Relaxed structures: CaMn7O12

In CaMn7O12, every Mn atom was replaced by Co or Zn. Each began in the structure of CaMn7O12, and the atoms and the lattice relaxed within its symmetry.

CaMn7O12 (Im-3), spin-polarized, not the ground state, relaxed in PBEsol (VASP):
{"group": "Im-3", "cell": {"a": 7.316}, "sites": [["Ca", "2a", 0, 0, 0], ["Mn", "6b", 0, 0, 0.5], ["Mn", "8c", 0.25, 0.25, 0.25], ["O", "24g", 0, 0.3082, 0.1787]]}

CaZn7O12 (Im-3), held on the lattice of CaMn7O12, relaxed in PBEsol (VASP):
{"group": "Im-3", "cell": {"a": 7.316}, "sites": [["Ca", "2a", 0, 0, 0], ["O", "24g", 0, 0.3094, 0.1728], ["Zn", "6b", 0, 0, 0.5], ["Zn", "8c", 0.25, 0.25, 0.25]]}
